Relaxed structures: AuAl2

In AuAl2, one Au atom in 8 was replaced by Mg, Ti or Ge. All runs used one cell of 24 atoms, in which the atoms and the lattice relaxed.

Mg substituting for Au in AuAl2 (Fm-3m), 1 in 8, relaxed in r2SCAN (VASP):
{"group": "Fm-3m", "cell": {"a": 12.101}, "sites": [["Al", "32f", 0.1243, 0.1243, 0.3757], ["Al", "32f", 0.1313, 0.1313, 0.1313], ["Au", "4b", 0, 0, 0.5], ["Au", "24d", 0, 0.25, 0.25], ["Mg", "4a", 0, 0, 0]]}

Mg substituting for Au in AuAl2 (Fm-3m), 1 in 8, relaxed in PBEsol (GPAW):
{"group": "Fm-3m", "cell": {"a": 12.112}, "sites": [["Al", "32f", 0.1242, 0.1242, 0.3758], ["Al", "32f", 0.131, 0.131, 0.131], ["Au", "4b", 0, 0, 0.5], ["Au", "24d", 0, 0.25, 0.25], ["Mg", "4a", 0, 0, 0]]}

Ti substituting for Au in AuAl2 (Fm-3m), 1 in 8, relaxed in r2SCAN (VASP):
{"group": "I-42m", "cell": {"a": 8.625, "c": 11.806}, "sites": [["Al", "16j", 0.017, 0.2508, 0.3745], ["Al", "16j", 0.0354, 0.2596, 0.1274], ["Au", "2b", 0, 0, 0.5], ["Au", "4c", 0, 0.5, 0], ["Au", "8i", 0.2192, 0.2192, 0.7627], ["Ti", "2a", 0, 0, 0]]}

Ti substituting for Au in AuAl2 (Fm-3m), 1 in 8, relaxed in PBEsol (GPAW):
{"group": "I-42m", "cell": {"a": 8.632, "c": 11.79}, "sites": [["Al", "16j", 0.0172, 0.251, 0.3744], ["Al", "16j", 0.0354, 0.2583, 0.1264], ["Au", "2b", 0, 0, 0.5], ["Au", "4c", 0, 0.5, 0], ["Au", "8i", 0.2188, 0.2188, 0.7629], ["Ti", "2a", 0, 0, 0]]}

Ge substituting for Au in AuAl2 (Fm-3m), 1 in 8, relaxed in r2SCAN (VASP):
{"group": "Fm-3m", "cell": {"a": 12.016}, "sites": [["Al", "32f", 0.1238, 0.1238, 0.3762], ["Al", "32f", 0.1294, 0.1294, 0.1294], ["Au", "4b", 0, 0, 0.5], ["Au", "24d", 0, 0.25, 0.25], ["Ge", "4a", 0, 0, 0]]}

Ge substituting for Au in AuAl2 (Fm-3m), 1 in 8, relaxed in PBEsol (GPAW):
{"group": "Fm-3m", "cell": {"a": 12.033}, "sites": [["Al", "32f", 0.1237, 0.1237, 0.3763], ["Al", "32f", 0.1293, 0.1293, 0.1293], ["Au", "4b", 0, 0, 0.5], ["Au", "24d", 0, 0.25, 0.25], ["Ge", "4a", 0, 0, 0]]}
